Crystal record: Li2NiIn (F-43m)

Li2NiIn was built from Mg2PdIn (F-43m; itself made from Li2PdIn by substitution) by replacing Mg by Li, then replacing Pd by Ni.

Method
We optimised the atoms and lattice with plane-wave PBEsol in VASP, keeping the symmetry. For comparison we relaxed it with the machine-learned potential MACE-MPA-0, r2SCAN (GPAW) and PBE (Quantum ESPRESSO).

Computing times, on virtual CPUs of a shared server
Method | k-points | One run
PBEsol (VASP) | 11×11×11 | not given
PBE (Quantum ESPRESSO) | 11×11×11 | 2.2 min on 1 CPU
r2SCAN (GPAW) | 11×11×11 | not given
MACE-MPA-0 | n/a | under 1 s on 1 CPU
One run is the wall time to compute the 4-atom cell from scratch, at fixed geometry with those k-points, plus any analysis of its bands, orbitals and charges, which differs between methods.

The density of states is a broadened average over interpolated bands, and can be 20% or more from the value at the Fermi level itself. The properties listed below are for a state with no moment on Ni.

Structure
The crystal is cubic (F-43m). Its primitive cell in POSCAR format:
Li2NiIn
1.0
0 3.0611 3.0611
3.0611 0 3.0611
3.0611 3.0611 0
Li Ni In
2 1 1
Direct
0.5 0.5 0.5
0.75 0.75 0.75
0 0 0
0.25 0.25 0.25

Properties
Property | Method and value
Formation energy (eV/atom) | PBEsol gives −0.210, MACE-MPA-0 gives −0.210, PBE gives −0.207
Volume per atom (Å³) | PBEsol gives 14.34, MACE-MPA-0 gives 15.08, r2SCAN gives 14.64, PBE gives 15.00
Bulk modulus (GPa) | PBEsol gives 64, MACE-MPA-0 gives 55
Density of states at E_F (states/eV per atom) | PBEsol gives 0.46, r2SCAN gives 0.45, PBE gives 0.48
Shear modulus (GPa) | PBEsol gives 29, MACE-MPA-0 gives 28
Debye temperature from elasticity (K) | PBEsol gives 319, MACE-MPA-0 gives 312
Highest phonon at Γ (cm⁻¹) | PBEsol gives 414, MACE-MPA-0 gives 386, r2SCAN gives 408

It has no band gap in PBEsol.

Stability
At 0 K, PBEsol finds no imaginary vibration at the zone centre.